Relaxed structures: PbHgSeTe

Sheets with different numbers of (0001) layers were taken from layered PbHgSeTe, stacked as in the bulk. Indices refer to the conventional cell of the ordered crystal (P63mc). Each sheet stands free in vacuum, and its atoms and in-plane lattice relaxed.

PbHgSeTe (P63mc), relaxed in PBEsol+D3(BJ) (SIESTA):
{"group": "P6_3mc", "cell": {"a": 4.353, "c": 16.232}, "sites": [["Hg", "2b", "1/3", "2/3", 0.3554], ["Pb", "2b", "1/3", "2/3", 0.1729], ["Se", "2b", "1/3", "2/3", 0.8987], ["Te", "2b", "1/3", "2/3", 0.573]]}

A sheet of PbHgSeTe (P63mc), 1 layer, relaxed in PBE+D3(BJ) (VASP):
4
Lattice="4.3816 0 0 -2.1908 3.7946 0 0 0 18.3332" pbc="T T F"
Te 0 2.53 6.469
Pb 2.191 1.265 8.109
Hg 2.191 1.265 11.237
Se 0 2.53 11.865

A sheet of PbHgSeTe (P63mc), 1 layer, relaxed in PBEsol+D3(BJ) (SIESTA):
4
Lattice="4.3413 0 0 -2.1706 3.7597 0 0 0 18.3332" pbc="T T F"
Te 0 2.506 6.52
Pb 2.171 1.253 8.162
Hg 2.171 1.253 11.155
Se 0 2.506 11.843

A sheet of PbHgSeTe (P63mc), 2 layers, relaxed in PBE+D3(BJ) (VASP):
8
Lattice="4.3891 0 0 -2.1945 3.8011 0 0 0 26.726" pbc="T T F"
Te 0 2.534 6.457
Pb 2.195 1.267 8.091
Hg 2.195 1.267 11.203
Se 0 2.534 11.835
Te 2.195 1.267 14.899
Pb 0 2.534 16.527
Hg 0 2.534 19.648
Se 2.195 1.267 20.269

A sheet of PbHgSeTe (P63mc), 2 layers, relaxed in PBEsol+D3(BJ) (SIESTA):
8
Lattice="4.3521 0 0 -2.176 3.769 0 0 0 26.726" pbc="T T F"
Te 0 2.513 6.663
Pb 2.176 1.256 8.298
Hg 2.176 1.256 11.277
Se 0 2.513 11.956
Te 2.176 1.256 14.801
Pb 0 2.513 16.428
Hg 0 2.513 19.411
Se 2.176 1.256 20.095
